CaCu2SiSe2Te2 (C2)

This crystal was modelled from BaAg2SiSe2Te2 (C2) by replacing Ag by Cu, then replacing Ba by Ca.

We optimised the atoms and lattice with plane-wave HSE06 in our DFT code, keeping the symmetry. For comparison we relaxed it with r2SCAN (our DFT code) and the machine-learned potential PET-MAD-S 1.6.

Computing times, on virtual CPUs of a shared AMD EPYC server
Method | k-points | One run
HSE06 (our DFT code) | 3×3×3 | 89 s on 1 CPU
r2SCAN (our DFT code) | 5×5×5 | 1.7 min on 1 CPU
DSH (VASP) | 3×3×3 | not given
PET-MAD-S 1.6 | n/a | under 1 s on 1 CPU
One run is the wall time to compute the 8-atom cell from scratch, at fixed geometry with those k-points, plus any analysis of its bands, orbitals and charges, which differs between methods. One run of DSH (VASP) leaves out the run for its permittivity. Semilocal runs correct the energies, forces and stresses of HSE06 (our DFT code) for a coarse k-mesh, and a single run's time leaves them out.

Spin-orbit coupling is left out of the properties listed below, though the crystal holds Te. The HSE06 k-mesh is coarse, which can put its gap about 0.05 eV off. A review of the runs doubts the volume per atom and band gap from PBEsol (our DFT code), as this method may have relaxed the cell to another structure than the given one.

data_CaCu2SiSe2Te2
_symmetry_space_group_name_H-M 'C2'
_symmetry_Int_Tables_number 5
_cell_length_a 9.274
_cell_length_b 9.618
_cell_length_c 6.24
_cell_angle_alpha 90
_cell_angle_beta 131.26
_cell_angle_gamma 90
loop_
_atom_site_label
_atom_site_fract_x
_atom_site_fract_y
_atom_site_fract_z
Si1 0 0.2008 0.5
Se1 0.1831 0.0631 0.4616
Cu1 0 0.9342 0
Cu2 0 0.1984 0
Te1 0.2964 0.8548 0.0683
Ca1 0 0.6591 0.5

Band gap (eV): HSE06 gives 1.77, r2SCAN gives 1.01
Formation energy (eV/atom): HSE06 gives −0.659, r2SCAN gives −0.609, PET-MAD-S 1.6 gives −0.617
Volume per atom (Å³): HSE06 gives 26.15, r2SCAN gives 25.43, PET-MAD-S 1.6 gives 25.76
Bulk modulus (GPa): PET-MAD-S 1.6 gives 31

In HSE06 the gap is indirect. PBEsol in our DFT code disagrees on the band gap, giving 0.48 eV. VdW-DF3-opt2 in the program Quantum ESPRESSO has no result, as it relaxes the crystal to another structure. Local-orbital PBEsol in the program CP2K has no result, as it relaxes the crystal to another structure.

At 0 K, HSE06 finds no imaginary vibration at the zone centre.